Relaxed structures: Zr2Ta3Si4

Films of Zr2Ta3Si4 with (010) faces were cut to different thicknesses. Each has the bulk's composition, and bare surfaces. Indices refer to the conventional cell of the ordered crystal (P21/c). The in-plane lattice was held at the bulk's, and all atoms relaxed.

The (010) surface of Zr2Ta3Si4 (P21/c), 3.4 Å film, relaxed in r2SCAN:
9
Lattice="6.6977 0.0041 0 -2.2631 6.4718 0 0 0 15.4132" pbc="T T F"
Si 2.209 6.391 6.392
Zr 2.327 1.856 6.805
Ta 0.023 5.186 6.902
Si -0.114 2.648 7.65
Ta 0 0 7.707
Si 4.548 3.828 7.764
Ta 4.412 1.29 8.511
Zr 2.108 4.62 8.608
Si 2.226 0.085 9.021

The (010) surface of Zr2Ta3Si4 (P21/c), 3.4 Å film, relaxed in PBEsol:
9
Lattice="6.6633 0 0 -2.2554 6.4384 0 0 0 15.4132" pbc="T T F"
Si 2.207 6.354 6.361
Zr 2.312 1.851 6.833
Ta 0.018 5.181 6.929
Ta 0 0 7.707
Si -0.1 2.646 7.725
Si 4.508 3.792 7.688
Ta 4.39 1.257 8.485
Zr 2.096 4.587 8.58
Si 2.201 0.084 9.053

The (010) surface of Zr2Ta3Si4 (P21/c), 6.8 Å film, relaxed in r2SCAN:
18
Lattice="6.6977 0.0041 0 -2.2631 6.4718 0 0 0 18.8222" pbc="T T F"
Ta -0.147 5.052 6.617
Zr 2.263 1.864 6.76
Si 2.006 6.408 6.849
Si 4.399 3.796 7.264
Ta 0.063 0.023 7.723
Si -0.059 2.756 7.767
Si 0.291 6.406 8.654
Ta 4.465 1.654 8.932
Zr 2.196 4.418 8.915
Ta 1.116 1.652 9.89
Zr -1.153 4.416 9.908
Si 3.64 6.408 10.169
Ta 3.412 0.025 11.099
Si 3.289 2.758 11.055
Si 1.05 3.794 11.558
Si -1.343 6.406 11.973
Zr 5.612 1.866 12.062
Ta 3.201 5.054 12.205

The (010) surface of Zr2Ta3Si4 (P21/c), 6.8 Å film, relaxed in PBEsol:
18
Lattice="6.6633 0 0 -2.2554 6.4384 0 0 0 18.8222" pbc="T T F"
Ta -0.148 5.025 6.62
Zr 2.248 1.848 6.782
Si 2.006 6.377 6.855
Si 4.357 3.779 7.281
Ta 0.065 0.021 7.728
Si -0.06 2.744 7.78
Si 0.287 6.364 8.662
Ta 4.439 1.647 8.935
Zr 2.182 4.389 8.92
Ta 1.107 1.647 9.887
Zr -1.15 4.389 9.902
Si 3.618 6.364 10.161
Si 3.272 2.744 11.042
Ta 3.397 0.021 11.094
Si 1.026 3.779 11.542
Zr 5.58 1.848 12.04
Si -1.326 6.377 11.967
Ta 3.183 5.025 12.202

The (010) surface of Zr2Ta3Si4 (P21/c), 10.2 Å film, relaxed in r2SCAN:
27
Lattice="6.6977 0.0041 0 -2.2631 6.4718 0 0 0 22.2311" pbc="T T F"
Ta -0.184 5.033 6.597
Zr 2.255 1.839 6.739
Si 1.99 6.379 6.814
Si 4.369 3.764 7.246
Si -0.085 2.725 7.735
Ta -2.232 6.459 7.754
Si 0.277 6.387 8.617
Ta 4.471 1.601 8.898
Zr 2.198 4.426 8.868
Ta 1.126 1.625 9.883
Zr -1.167 4.425 9.904
Si 3.589 6.41 10.258
Si 3.356 2.734 10.879
Ta 3.349 0.002 11.116
Si 1.079 3.742 11.352
Si 0.846 0.066 11.973
Zr 5.601 2.051 12.327
Ta 3.309 4.85 12.348
Ta -0.037 4.875 13.333
Zr 2.237 2.05 13.363
Si 4.157 0.089 13.614
Ta 6.666 0.017 14.477
Si 4.519 3.751 14.496
Si 0.065 2.712 14.985
Si 2.445 0.097 15.417
Zr 2.18 4.637 15.492
Ta 4.619 1.443 15.635

The (010) surface of Zr2Ta3Si4 (P21/c), 10.2 Å film, relaxed in PBEsol:
27
Lattice="6.6633 0 0 -2.2554 6.4384 0 0 0 22.2311" pbc="T T F"
Ta -0.182 5.006 6.606
Zr 2.241 1.825 6.769
Si 1.993 6.35 6.824
Si 4.333 3.748 7.271
Si -0.079 2.717 7.758
Ta -2.219 6.424 7.766
Si 0.274 6.343 8.632
Ta 4.45 1.595 8.906
Zr 2.186 4.396 8.881
Ta 1.118 1.616 9.884
Zr -1.164 4.399 9.91
Si 3.563 6.365 10.259
Si 3.343 2.716 10.883
Ta 3.332 0 11.116
Si 1.065 3.723 11.348
Si 0.844 0.073 11.973
Zr 5.572 2.039 12.321
Ta 3.289 4.822 12.347
Ta -0.042 4.844 13.325
Zr 2.222 2.042 13.35
Si 4.133 0.095 13.599
Ta 6.627 0.014 14.465
Si 4.487 3.721 14.473
Si 0.075 2.69 14.961
Si 2.415 0.089 15.407
Zr 2.167 4.614 15.462
Ta 4.59 1.432 15.625

The (010) surface of Zr2Ta3Si4 (P21/c), 13.6 Å film, relaxed in r2SCAN:
36
Lattice="6.6977 0.0041 0 -2.2631 6.4718 0 0 0 25.6401" pbc="T T F"
Ta -0.172 5.042 6.591
Zr 2.268 1.863 6.735
Si 2.001 6.389 6.807
Si 4.378 3.783 7.234
Ta 0.047 0.007 7.734
Si -0.073 2.739 7.728
Si 0.291 6.401 8.612
Ta 4.483 1.618 8.895
Zr 2.206 4.432 8.862
Ta 1.131 1.639 9.877
Zr -1.159 4.436 9.895
Si 3.603 6.421 10.23
Si 3.357 2.752 10.863
Ta 3.364 0.01 11.127
Si 1.09 3.753 11.334
Si 0.854 0.075 11.949
Zr 5.59 2.038 12.274
Ta 3.304 4.881 12.315
Ta -0.045 4.879 13.325
Zr 2.241 2.036 13.366
Si 4.203 0.077 13.691
Si 4.439 3.755 14.306
Ta 0.015 0.008 14.513
Si 0.008 2.75 14.777
Si 0.254 6.419 15.41
Zr 2.19 4.438 15.745
Ta 4.48 1.641 15.763
Ta 1.134 1.616 16.745
Zr -1.143 4.43 16.778
Si 3.64 6.404 17.028
Ta 3.396 0.009 17.906
Si 3.276 2.741 17.912
Si 1.029 3.781 18.406
Si -1.347 6.387 18.833
Zr 5.617 1.865 18.905
Ta 3.177 5.044 19.049

The (010) surface of Zr2Ta3Si4 (P21/c), 13.6 Å film, relaxed in PBEsol:
36
Lattice="6.6633 0 0 -2.2554 6.4384 0 0 0 25.6401" pbc="T T F"
Ta -0.17 5.015 6.609
Zr 2.253 1.847 6.773
Si 2.003 6.358 6.827
Si 4.34 3.768 7.269
Ta 0.05 0.005 7.755
Si -0.069 2.731 7.76
Si 0.287 6.357 8.636
Ta 4.459 1.612 8.909
Zr 2.193 4.402 8.883
Ta 1.122 1.63 9.886
Zr -1.157 4.41 9.913
Si 3.575 6.377 10.237
Si 3.341 2.732 10.875
Ta 3.346 0.009 11.135
Si 1.073 3.731 11.341
Si 0.851 0.084 11.957
Zr 5.559 2.026 12.275
Ta 3.281 4.852 12.318
Ta -0.05 4.852 13.322
Zr 2.228 2.026 13.365
Si 4.183 0.084 13.683
Si 4.405 3.731 14.299
Ta 0.015 0.009 14.505
Si 0.01 2.732 14.765
Si 0.244 6.377 15.403
Zr 2.174 4.41 15.727
Ta 4.454 1.63 15.755
Ta 1.128 1.612 16.731
Zr -1.139 4.402 16.757
Si 3.619 6.357 17.005
Ta 3.382 0.005 17.885
Si 3.263 2.731 17.88
Si 1.009 3.768 18.371
Si -1.329 6.358 18.813
Zr 5.585 1.847 18.868
Ta 3.161 5.015 19.031
